Relaxed structures: Ag2Cu3

In Ag2Cu3, every Cu atom was replaced by Co or Ni. Each began in the structure of Ag2Cu3, and the atoms and the lattice relaxed within its symmetry.

Ag2Cu3 (R-3m), relaxed in PBEsol (VASP):
{"group": "R-3m", "cell": {"a": 2.718, "c": 32.064}, "sites": [["Ag", "6c", 0, 0, 0.2049], ["Cu", "3a", 0, 0, 0], ["Cu", "6c", 0, 0, 0.3935]]}

Ag2Co3 (R-3m), held on the lattice of Ag2Cu3, spin-polarized, relaxed in PBEsol (VASP):
{"group": "R-3m", "cell": {"a": 2.718, "c": 32.064}, "sites": [["Ag", "6c", 0, 0, 0.2056], ["Co", "3a", 0, 0, 0], ["Co", "6c", 0, 0, 0.3907]]}
